Computed properties of CdMn2ZnTe4 (Pm)

The starting structure is that of CdMnTe2 (R3m), with 1/2 of the Cd replaced by Zn in one ordered arrangement.

Structure relaxed by PBE in the program VASP. Also run on that structure: the hybrid HSE06 (VASP). Relaxed separately: the machine-learned potential MACE-MPA-0.

Computing times, on virtual CPUs of a shared server
Method | k-points | One run
PBE (VASP) | 4×6×4 | 3.1 min on 12 CPUs
HSE06 (VASP) | 2×3×2 | 11 min on 8 CPUs
MACE-MPA-0 | n/a | under 1 s on 1 CPU
One run is the wall time to compute the 8-atom cell from scratch, at fixed geometry with those k-points, plus any analysis of its bands, orbitals and charges, which differs between methods.

Spin-orbit coupling is left out of the properties listed below, though the crystal holds Te. The formation energy's elemental references include antiferromagnetic fcc Mn. The spins were started parallel, and another order may lie lower.

Property | Method and value
Band gap (eV) | PBE gives 0.24, HSE06 gives 1.52
Formation energy (eV/atom) | PBE gives −0.268, MACE-MPA-0 gives −0.313
Spin moment per atom (μB) | PBE gives 1.25, HSE06 gives 1.25
Volume per atom (Å³) | PBE gives 32.42, MACE-MPA-0 gives 33.13
Bulk modulus (GPa) | MACE-MPA-0 gives 38

The PBE gap is so narrow that the bands may be crossed or inverted.

At 0 K, MACE-MPA-0 finds no imaginary vibration in a supercell of 64 atoms.

The crystal is monoclinic, Pm (No. 6), with a = 7.778 Å, b = 4.514 Å, c = 7.847 Å, β = 109.7°. Its sites are Mn 1a (0.503, 0, 0.503), 1b (0.501, 1/2, 0.998); Zn 1a (0.000, 0, 0.999); Cd 1b (0.999, 1/2, 0.502); Te 1a (0.630, 0, 0.877), 1a (0.132, 0, 0.363), 1b (0.611, 1/2, 0.369), 1b (0.126, 1/2, 0.888). Mn has 4 Te at 2.72 to 2.77 Å; Zn has 4 Te at 2.69 to 2.72 Å; Cd has 4 Te at 2.84 to 2.86 Å.